Relaxed structures: InAs

A uniaxial stress strained InAs along [111]. Positive strain is tensile. The atoms and the rest of the lattice relaxed, so that the only stress is the imposed one.

InAs (F-43m), -1.5% uniaxial strain along [111], relaxed in LDA (Quantum ESPRESSO):
{"group": "R3m", "cell": {"a": 4.279, "c": 10.283}, "sites": [["As", "3a", 0, 0, 0.9988], ["In", "3a", 0, 0, 0.2512]]}

InAs (F-43m), -0.75% uniaxial strain along [111], relaxed in LDA (Quantum ESPRESSO):
{"group": "R3m", "cell": {"a": 4.27, "c": 10.361}, "sites": [["As", "3a", 0, 0, 0.0006], ["In", "3a", 0, 0, 0.7494]]}

InAs (F-43m), +0.75% uniaxial strain along [111], relaxed in LDA (Quantum ESPRESSO):
{"group": "R3m", "cell": {"a": 4.254, "c": 10.518}, "sites": [["As", "3a", 0, 0, 0.9995], ["In", "3a", 0, 0, 0.7505]]}

InAs (F-43m), +1.5% uniaxial strain along [111], relaxed in LDA (Quantum ESPRESSO):
{"group": "R3m", "cell": {"a": 4.247, "c": 10.596}, "sites": [["As", "3a", 0, 0, 0.001], ["In", "3a", 0, 0, 0.249]]}

InAs (F-43m), +1.5% uniaxial strain along [111], other dimensions held, relaxed in LDA (Quantum ESPRESSO):
{"group": "R3m", "cell": {"a": 4.262, "c": 10.596}, "sites": [["As", "3a", 0, 0, 0.9992], ["In", "3a", 0, 0, 0.7508]]}
